Relaxed structures: Ag2CdSnSSe3

In Ag2CdSnSSe3, a fraction x of the Ag atoms was replaced by Cu. Every composition used one cell of 8 atoms with 2 of these sites, and the atoms and the lattice relaxed.

Ag2CdSnSSe3 (Cm), relaxed in OFR2 (VASP):
{"group": "Cm", "cell": {"a": 8.294, "b": 8.407, "c": 7.335, "beta": 124.13}, "sites": [["Ag", "4b", 0.0042, 0.2347, 0.9994], ["Cd", "2a", 0.0064, 0.5, 0.5178], ["S", "2a", 0.3802, 0.5, 0.7499], ["Se", "2a", 0.3725, 0, 0.7726], ["Se", "4b", 0.3826, 0.2562, 0.2614], ["Sn", "2a", 0, 0, 0.5127]]}

Ag2CdSnSSe3 (Cm), relaxed in r2SCAN50 (our DFT code):
{"group": "Cm", "cell": {"a": 8.274, "b": 8.372, "c": 7.428, "beta": 123.59}, "sites": [["Ag", "4b", 0.0006, 0.2363, 0.0008], ["Cd", "2a", 0.0112, 0.5, 0.517], ["S", "2a", 0.3819, 0.5, 0.7409], ["Se", "2a", 0.3661, 0, 0.759], ["Se", "4b", 0.3851, 0.2593, 0.2718], ["Sn", "2a", 0.0023, 0, 0.5126]]}

Ag2CdSnSSe3 (Cm), relaxed in LDA (CP2K):
{"group": "Cm", "cell": {"a": 8.238, "b": 8.335, "c": 7.232, "beta": 124.42}, "sites": [["Ag", "4b", 0.0018, 0.2354, 0.9993], ["Cd", "2a", 0.0086, 0.5, 0.5174], ["S", "2a", 0.3841, 0.5, 0.7545], ["Se", "2a", 0.3758, 0, 0.7745], ["Se", "4b", 0.3796, 0.2558, 0.2583], ["Sn", "2a", 0.0015, 0, 0.5131]]}

CuAgCdSnSSe3 (P1), relaxed in r2SCAN (our DFT code):
8
Lattice="4.1757 -4.2045 -0.019 4.1584 4.1874 0.0146 -4.1348 0.0323 5.787" pbc="T T T"
Cu 4.164 -2.226 -0.008
Ag 4.153 2.212 0.021
Se 4.268 -0.147 1.245
S -0.06 0.159 1.347
Cd 2.081 0.012 2.779
Sn 6.306 0.002 2.811
Se 1.981 -2.147 4.347
Se 2.242 2.153 4.367

CuAgCdSnSSe3 (P1), relaxed in PBEsol (our DFT code):
8
Lattice="4.1378 -4.1666 -0.0141 4.1237 4.1527 0.0101 -4.0985 0.0243 5.7339" pbc="T T T"
Cu 4.126 -2.202 -0.001
Ag 4.116 2.193 0.013
Se 4.215 -0.133 1.208
S -0.039 0.144 1.307
Cd 2.062 0.008 2.751
Sn 6.254 -0.001 2.788
Se 1.967 -2.111 4.337
Se 2.216 2.111 4.353

CuAgCdSnSSe3 (P1), relaxed in OFR2 (VASP):
8
Lattice="4.1481 -4.1804 -0.0164 4.1301 4.1625 0.0128 -4.1065 0.0297 5.7405" pbc="T T T"
Cu 4.133 -2.204 -0.006
Ag 4.119 2.198 0.016
Se 4.235 -0.138 1.218
S -0.047 0.152 1.321
Cd 2.073 0.007 2.757
Sn 6.267 -0.004 2.791
Se 1.967 -2.129 4.33
Se 2.22 2.126 4.349

CuAgCdSnSSe3 (P1), relaxed in r2SCAN50 (our DFT code):
8
Lattice="4.1361 -4.1711 -0.015 4.1235 4.1586 0.0104 -4.0979 0.024 5.8431" pbc="T T T"
Cu 4.132 -2.195 -0.001
Se 4.247 -0.118 1.32
S -0.086 0.129 1.421
Cd 2.055 0.008 2.813
Sn 6.246 0 2.841
Se 1.98 -2.157 4.334
Se 2.211 2.157 4.347
Ag 0.026 2.214 5.84

CuAgCdSnSSe3 (P1), relaxed in HSE06 (our DFT code):
8
Lattice="4.1725 -4.2049 -0.0133 4.1612 4.1937 0.01 -4.1338 0.022 5.8436" pbc="T T T"
Cu 4.168 -2.218 0.008
Se 4.276 -0.124 1.289
S -0.075 0.137 1.389
Cd 2.074 0.008 2.811
Sn 6.304 0 2.842
Se 1.989 -2.163 4.367
Se 2.24 2.162 4.379
Ag 0.026 2.234 5.838

CuAgCdSnSSe3 (P1), relaxed in LDA (CP2K):
8
Lattice="4.1038 -4.1281 -0.0135 4.0894 4.1139 0.0104 -4.0641 0.0242 5.6996" pbc="T T T"
Cu 4.09 -2.178 -0.003
Ag 4.081 2.169 0.011
Se 4.186 -0.129 1.205
S -0.047 0.141 1.297
Cd 2.051 0.006 2.743
Sn 6.204 -0.001 2.77
Se 1.953 -2.101 4.312
Se 2.193 2.101 4.326

Cu2CdSnSSe3 (Cm), relaxed in r2SCAN50 (our DFT code):
{"group": "Cm", "cell": {"a": 8.155, "b": 8.198, "c": 6.953, "beta": 125.6}, "sites": [["Cd", "2a", 0.0133, 0.5, 0.5191], ["Cu", "4b", 0, 0.2369, 0.9999], ["S", "2a", 0.397, 0.5, 0.7722], ["Se", "2a", 0.3803, 0, 0.7861], ["Se", "4b", 0.3701, 0.2581, 0.2421], ["Sn", "2a", 0.0019, 0, 0.513]]}
